Pt10CuAg (Cm)

This crystal was built from Pt5Cu (Cmmm) by relaxing it anew from a structure of space group Amm2, then replacing 50% of the Cu by Ag in an ordered pattern.

Structure relaxed by r2SCAN in the program VASP. Relaxed separately: PBEsol (VASP).

Computing times, on virtual CPUs of a shared Intel Xeon server
Method | k-points | One run
r2SCAN (VASP) | 7×7×5 | not given
r2SCAN (GPAW) | 7×7×5 | 10 min on 8 CPUs
PBEsol (VASP) | 7×7×5 | not given
TM (VASP) | 7×7×5 | not given
One run is the wall time to compute the 12-atom cell from scratch, at fixed geometry with those k-points, plus any analysis of its bands, orbitals and charges, which differs between methods.

The density of states is a broadened average over interpolated bands, and can be 20% or more from the value at the Fermi level itself.

Property | Method and value
Formation energy (eV/atom) | r2SCAN gives 0.028, PBEsol gives 0.040
Volume per atom (Å³) | r2SCAN gives 15.27, PBEsol gives 14.92
Density of states within 0.4 eV of E_F (states/eV per atom) | r2SCAN gives 1.31, PBEsol gives 1.37

It has no band gap in r2SCAN, and the states at the Fermi level are mainly Pt d.

The machine-learned potential PET-MAD-S 1.6 relaxes the crystal into a higher symmetry, or very nearly so. In r2SCAN it is unstable against its elements.

Monoclinic, Cm (No. 8), with a = 5.455 Å, b = 9.346 Å, c = 7.319 Å, β = 100.8°
Ag 2a (0.969, 0, 0.878)
Cu 2a (0.470, 0, 0.882)
Pt 4b (0.252, 0.250, 0.005), 4b (0.085, 0.249, 0.339), 4b (0.419, 0.243, 0.674), 2a (0.635, 0, 0.549), 2a (0.138, 0, 0.549), 2a (0.799, 0, 0.210), 2a (0.306, 0, 0.209)